Relaxed structures: As2Te3

The amount of Be in As2Te3 was varied, by putting it in place of one As atom (6-fold site) in cells of 50, 30 and 20 atoms. In each cell the atoms and the lattice relaxed.

As2Te3 (C2/m), relaxed in r2SCAN+rVV10:
{"group": "C2/m", "cell": {"a": 14.597, "b": 4.023, "c": 9.975, "beta": 94.86}, "sites": [["As", "4i", 0.1179, 0, 0.4395], ["As", "4i", 0.2048, 0.5, 0.1416], ["Te", "4i", 0.0348, 0.5, 0.288], ["Te", "4i", 0.1281, 0, 0.9678], ["Te", "4i", 0.221, 0.5, 0.6633]]}

Be substituting for As (6-fold site) in As2Te3 (C2/m), 5% Be, relaxed in r2SCAN+rVV10:
50
Lattice="-6.5455 1.977 -10.0463 -7.31 10.0156 -0.0641 7.2837 9.9972 0.1296" pbc="T T T"
Te -8.459 9.948 -9.768
Te -8.366 6.02 -9.702
Te -8.424 13.964 -9.726
Te -8.457 18.016 -9.735
Te -1.069 11.931 -9.562
As -3.771 8.003 -8.56
As -11.017 9.968 -8.642
As -3.618 11.994 -8.624
As -11.001 14.002 -8.622
As -3.707 15.936 -8.612
Te -6.281 8.036 -7.177
Te -6.328 11.99 -7.21
Te -6.297 15.965 -7.233
Te -6.232 4.012 -7.092
Te 1.052 9.949 -6.96
Te -2.695 6.007 -6.663
Te -10.037 11.991 -6.742
Te -2.816 10.014 -6.635
Te -2.828 13.99 -6.64
Te -2.739 17.969 -6.608
As -5.294 10.006 -5.683
As -5.336 14.006 -5.735
As -5.061 5.896 -5.483
As 2.135 11.972 -5.465
As -5.104 18.085 -5.444
As -8.809 9.983 -4.569
As -1.48 4.009 -4.453
As -1.373 8.006 -4.381
As -1.391 12.009 -4.342
As -1.356 16.003 -4.348
Te -3.954 4.06 -3.552
Te -3.811 8.007 -3.374
Te 3.322 9.908 -3.445
Te -3.813 12.01 -3.304
Te -3.782 15.982 -3.298
Te -0.316 5.969 -2.928
Te -0.318 18.042 -2.904
Te -0.757 1.982 -2.752
Te -0.303 10.007 -2.842
Te -0.283 13.996 -2.827
As -2.873 6.034 -1.402
As -2.913 10.051 -1.393
As -2.894 14.005 -1.367
As 4.43 7.933 -1.325
Be 4.873 11.998 -0.74
Te 2.381 12.011 -0.507
Te 1.875 4 -0.254
Te 1.889 8.005 -0.284
Te -5.438 10.033 -0.311
Te 1.859 16.014 -0.233

Be substituting for As (6-fold site) in As2Te3 (C2/m), 5% Be, relaxed in rVV10:
50
Lattice="-6.2498 2.0701 -10.0831 -7.238 10.3317 0.0733 7.2125 10.3136 -0.0682" pbc="T T T"
Te -8.022 6.229 -9.669
Te -8.101 10.311 -9.747
Te -0.79 12.385 -9.716
Te -8.044 14.446 -9.729
Te -8.106 18.617 -9.716
As -3.474 16.484 -8.763
As -3.535 8.266 -8.673
As -3.395 12.42 -8.733
As -10.716 10.328 -8.627
As -10.674 14.465 -8.603
Te -6.155 12.384 -7.258
Te -6.143 16.485 -7.302
Te -6.086 4.143 -7.178
Te -6.117 8.307 -7.214
Te 1.12 10.286 -7.233
Te -2.467 6.19 -6.691
Te -2.554 10.339 -6.662
Te -2.587 14.466 -6.673
Te -2.507 18.583 -6.666
Te -9.748 12.386 -6.621
As -5.095 10.333 -5.679
As 2.194 12.373 -5.704
As -5.157 14.478 -5.748
As -4.917 6.094 -5.52
As -4.967 18.687 -5.533
As -1.329 4.127 -4.452
As -1.256 8.27 -4.461
As -1.342 12.389 -4.47
As -1.246 16.517 -4.451
As -8.587 10.304 -4.408
Te 3.336 10.236 -3.597
Te -3.867 4.186 -3.531
Te -3.753 8.264 -3.41
Te -3.733 16.509 -3.358
Te -3.8 12.407 -3.34
Te -0.173 6.185 -2.922
Te -0.19 10.349 -2.905
Te -0.166 14.441 -2.908
Te -0.18 18.604 -2.924
Te -0.624 2.062 -2.676
As 4.435 8.204 -1.457
As -2.787 6.211 -1.388
As -2.823 10.365 -1.409
As -2.8 14.464 -1.383
Be 4.881 12.384 -0.875
Te 2.351 12.376 -0.63
Te 1.83 4.12 -0.362
Te 1.831 8.256 -0.376
Te 1.804 16.5 -0.381
Te -5.416 10.335 -0.291

Be substituting for As (6-fold site) in As2Te3 (C2/m), 8.33% Be, relaxed in r2SCAN+rVV10:
30
Lattice="7.4175 -5.8853 0.0781 -7.4175 -5.8853 -0.0781 0.7991 0 -9.9788" pbc="T T T"
Te -1.248 -7.697 -9.798
Te -1.248 -4.073 -9.798
Te 6.271 -5.885 -9.561
As -3.746 -7.817 -8.665
As -3.746 -3.954 -8.665
As 3.739 -5.885 -8.548
Te 1.057 -9.779 -7.141
Te 1.095 -5.885 -7.074
Te 1.057 -1.992 -7.141
Te -2.849 -5.885 -6.699
Te 4.629 -7.88 -6.587
Te 4.629 -3.891 -6.587
As -5.312 -5.885 -5.732
As 2.192 -7.849 -5.579
As 2.192 -3.922 -5.579
As -1.262 -7.801 -4.323
As 6.05 -5.885 -4.331
As -1.262 -3.97 -4.323
Te 3.596 -5.885 -3.378
Te -3.684 -7.666 -3.273
Te -3.684 -4.105 -3.273
Te -0.264 -9.817 -2.847
Te -0.106 -5.885 -2.85
Te -0.264 -1.954 -2.847
As 4.503 -7.881 -1.345
Be -3.205 -5.885 -1.278
As 4.503 -3.89 -1.345
Te -5.521 -5.885 -0.42
Te 1.937 -7.843 -0.347
Te 1.937 -3.928 -0.347

Be substituting for As (6-fold site) in As2Te3 (C2/m), 8.33% Be, relaxed in rVV10:
30
Lattice="7.3749 -6.0524 -0.0353 -7.3749 -6.0524 0.0353 0.949 0 -10.1564" pbc="T T T"
Te -1.048 -7.895 -9.939
Te -1.048 -4.21 -9.939
Te 6.428 -6.052 -9.795
As -3.61 -8.041 -8.753
As -3.61 -4.064 -8.753
As 3.832 -6.052 -8.75
Te 1.1 -10.056 -7.312
Te 1.1 -2.048 -7.312
Te 1.133 -6.052 -7.223
Te 4.751 -8.108 -6.735
Te -2.686 -6.052 -6.735
Te 4.751 -3.997 -6.735
As 2.255 -8.074 -5.693
As -5.217 -6.052 -5.748
As 2.255 -4.031 -5.693
As 6.111 -6.052 -4.502
As -1.178 -8.022 -4.375
As -1.178 -4.083 -4.375
Te 3.59 -6.052 -3.525
Te -3.661 -7.877 -3.306
Te -3.661 -4.227 -3.306
Te -0.156 -10.089 -2.859
Te -0.005 -6.052 -2.869
Te -0.156 -2.015 -2.859
As 4.517 -8.116 -1.432
As 4.517 -3.989 -1.432
Be -3.159 -6.052 -1.197
Te 1.884 -8.067 -0.403
Te -5.502 -6.052 -0.391
Te 1.884 -4.038 -0.403

Be substituting for As (6-fold site) in As2Te3 (C2/m), 12.5% Be, relaxed in r2SCAN+rVV10:
20
Lattice="7.1459 2.0259 0.029 0.026 8.0186 -0.0377 -0.8041 3.9602 9.8617" pbc="T T T"
Te 5.415 6.096 0.312
Te 5.398 1.97 0.383
As 2.823 6.015 1.313
As 2.817 2.03 1.37
Te 0.173 2.042 2.765
Te 0.215 5.951 2.81
Te 3.782 3.995 3.331
Te 3.664 8.025 3.333
As 1.15 8.032 4.206
As 1.403 4.017 4.518
As 4.94 9.991 5.428
As 4.927 5.978 5.494
Te 2.487 5.94 6.477
Te 2.533 10.055 6.456
Te 6.088 12.011 6.957
Te 5.735 7.991 7.189
As 3.535 11.99 8.366
Be 4.036 7.979 9.034
Te 1.531 7.964 9.291
Te 1.026 11.974 9.497

Be substituting for As (6-fold site) in As2Te3 (C2/m), 12.5% Be, relaxed in rVV10:
20
Lattice="7.0338 2.1186 -0.0987 0.0504 8.2997 -0.0138 -0.9652 4.1279 10.1601" pbc="T T T"
Te 5.414 6.277 0.217
Te 5.338 2.071 0.272
As 2.77 6.242 1.242
As 2.761 2.13 1.364
Te 0.04 2.113 2.834
Te 0.106 6.196 2.835
Te 3.698 4.149 3.436
Te 3.634 8.331 3.426
As 1.026 8.303 4.305
As 1.23 4.148 4.631
As 4.809 10.383 5.515
As 4.8 6.241 5.644
Te 2.285 6.165 6.632
Te 2.344 10.435 6.586
Te 5.965 12.451 7.136
Te 5.583 8.307 7.371
As 3.359 12.461 8.517
Be 3.876 8.305 9.233
Te 1.335 8.301 9.526
Te 0.816 12.453 9.755
